Relaxed structures: MgZnO2

One point defect at a time was put into MgZnO2: O vacancy (next to 3 Mg and 1 Zn); Mg vacancy (site 2 of 2). The perfect cell has 32 atoms. Its lattice was held, and the atoms relaxed.

A neutral O vacancy (next to 3 Mg and 1 Zn) in MgZnO2 (C2/m), 32-atom cell, relaxed in LDA (VASP):
31
Lattice="-0.0392 0.0001 6.4342 -7.6976 0.0253 0.0469 -0.0254 -7.7452 0" pbc="T T T"
Zn -6.296 -3.852 0.049
Mg -1.372 -3.868 0.022
Zn -0.058 -6.362 1.596
Mg -3.852 -5.262 1.643
O -5.24 -3.855 1.642
O -2.464 -3.865 1.599
Mg -3.843 -2.458 1.643
Zn -0.041 -1.383 1.596
O -6.29 0.021 1.648
O -1.473 0.005 1.652
O -7.703 -5.251 3.229
Mg -6.336 -3.852 3.214
Zn -1.424 -3.868 3.202
O -7.694 -2.444 3.229
O -3.858 -6.33 3.253
O -3.841 -1.39 3.253
Mg -5.201 0.017 3.264
Zn -2.33 0.008 3.492
Mg -7.739 -6.29 4.829
Zn -3.879 -5.263 4.844
O -2.456 -3.865 4.831
Zn -3.87 -2.457 4.844
Mg -7.723 -1.405 4.829
O -6.388 0.021 4.829
O -5.305 -3.855 4.854
O -0.07 -5.3 6.414
O -0.061 -2.445 6.414
Zn -5.317 0.017 6.444
Mg -2.552 0.008 6.442
O -3.92 -6.316 6.457
O -3.904 -1.404 6.457

A neutral Mg vacancy (site 2 of 2) in MgZnO2 (C2/m), 32-atom cell, spin-polarized, relaxed in LDA (VASP):
31
Lattice="-0.0392 0.0001 6.4342 -7.6976 0.0253 0.0469 -0.0254 -7.7452 0" pbc="T T T"
O -3.835 -6.314 0.026
Mg -1.402 -3.868 0.012
O -3.819 -1.407 0.026
Zn -6.335 -3.852 0.089
O -5.216 -3.856 1.546
Zn -7.712 -6.308 1.636
O -2.46 -3.865 1.613
Zn -7.696 -1.387 1.636
O -6.275 0.021 1.638
O -1.408 0.005 1.6
Mg -3.861 -5.251 1.654
Mg -3.852 -2.469 1.654
O -0.269 -5.425 3.197
Zn -1.325 -3.868 3.189
O -0.259 -2.319 3.197
O -3.857 -6.331 3.255
O -3.841 -1.389 3.255
Mg -5.205 0.017 3.266
Zn -2.402 0.008 3.26
Zn -3.897 -5.263 4.837
O -2.464 -3.865 4.794
Zn -3.887 -2.457 4.837
Mg -7.711 -6.33 4.88
Mg -7.695 -1.365 4.88
O -6.297 0.021 4.851
O -1.385 0.005 4.876
O -5.224 -3.855 5.026
O -0.069 -5.282 6.427
O -0.06 -2.463 6.427
Mg -2.507 0.008 6.419
Zn -5.254 0.017 6.456
